Relaxed structures: Sn2CGe

Hydrostatic pressure was applied to Sn2CGe. The atoms and the lattice relaxed at each pressure.

Sn2CGe (P-4m2), at 1.5 GPa, relaxed in r2SCAN:
{"group": "P-4m2", "cell": {"a": 3.907, "c": 5.63}, "sites": [["C", "1c", 0.5, 0.5, 0.5], ["Ge", "1a", 0, 0, 0], ["Sn", "2g", 0, 0.5, 0.2911]]}

Sn2CGe (P-4m2), at 3 GPa, relaxed in r2SCAN:
{"group": "P-4m2", "cell": {"a": 3.885, "c": 5.599}, "sites": [["C", "1c", 0.5, 0.5, 0.5], ["Ge", "1a", 0, 0, 0], ["Sn", "2g", 0, 0.5, 0.2913]]}

Sn2CGe (P-4m2), at 6 GPa, relaxed in r2SCAN:
{"group": "P-4m2", "cell": {"a": 3.846, "c": 5.546}, "sites": [["C", "1c", 0.5, 0.5, 0.5], ["Ge", "1a", 0, 0, 0], ["Sn", "2g", 0, 0.5, 0.2917]]}
